Orthorhombic CoPd2Ni3GeSi5 from first principles

CoPd2Ni3GeSi5 was derived from Co3Ni3GeSi5 (Pmm2; itself made from NiSi by substitution) by replacing 66.7% of the Co by Ir in an ordered pattern, then replacing Ir by Pd.

How was it computed?
VASP relaxed the cell in r2SCAN, with PBE PAW potentials (Si, Co, Ni, Ge_d, Pd), a 500 eV cutoff, Gaussian smearing of 0.1 eV. A copy was also relaxed with PBEsol (VASP).

Computing times, on virtual CPUs of a shared Intel Xeon server
Method | k-points | One run
r2SCAN (VASP) | 11×9×2 | not given
r2SCAN (GPAW) | 11×9×2 | 7.2 min on 8 CPUs
PBEsol (VASP) | 11×9×2 | not given
One run is the wall time to compute the 12-atom cell from scratch, at fixed geometry with those k-points, plus any analysis of its bands, orbitals and charges, which differs between methods.

The cell's proportions changed by 23% as it relaxed. The relaxed crystal lies within 0.1 Å of the higher symmetry P4mm. In a test of crystals so near a higher symmetry, about one in twenty had stopped over 1 meV per atom short of its minimum. The properties listed below are for a state with no moment on Co or Ni. The density of states is a broadened average over interpolated bands, and can be 20% or more from the value at the Fermi level itself.

What does the calculation predict?
Property | Method and value
Formation energy (eV/atom) | r2SCAN gives −0.332, PBEsol gives −0.487
Volume per atom (Å³) | r2SCAN gives 12.53, PBEsol gives 12.42
Density of states within 0.4 eV of E_F (states/eV per atom) | r2SCAN gives 0.28, PBEsol gives 0.32

It has no band gap in r2SCAN.

What is known of its stability?
At 0 K, the machine-learned potential MACE-MPA-0 finds it unstable, with imaginary vibration in a supercell of 48 atoms (down to 28i cm⁻¹).

Where are the atoms?
data_CoPd2Ni3GeSi5
_symmetry_space_group_name_H-M 'Pmm2'
_symmetry_Int_Tables_number 25
_cell_length_a 3.175
_cell_length_b 3.248
_cell_length_c 14.579
_cell_angle_alpha 90
_cell_angle_beta 90
_cell_angle_gamma 90
loop_
_atom_site_label
_atom_site_fract_x
_atom_site_fract_y
_atom_site_fract_z
Si1 0 0 0.9472
Si2 0 0 0.6016
Si3 0.5 0.5 0.3865
Si4 0 0 0.2875
Si5 0.5 0.5 0.0492
Pd1 0 0 0.7797
Co1 0.5 0.5 0.8966
Pd2 0 0 0.1209
Ni1 0 0 0.4456
Ni2 0.5 0.5 0.5442
Ni3 0.5 0.5 0.2304
Ge1 0.5 0.5 0.7105